Relaxed structures: GaY3N4

In GaY3N4, every Y atom was replaced by Sc, In or Sb. Each began in the structure of GaY3N4, and the atoms and the lattice relaxed within its symmetry.

GaSc3N4 (P-43m), held on the lattice of GaY3N4, relaxed in PBE:
{"group": "P-43m", "cell": {"a": 5.105}, "sites": [["Ga", "1a", 0, 0, 0], ["N", "4e", 0.2471, 0.2471, 0.2471], ["Sc", "3c", 0, 0.5, 0.5]]}
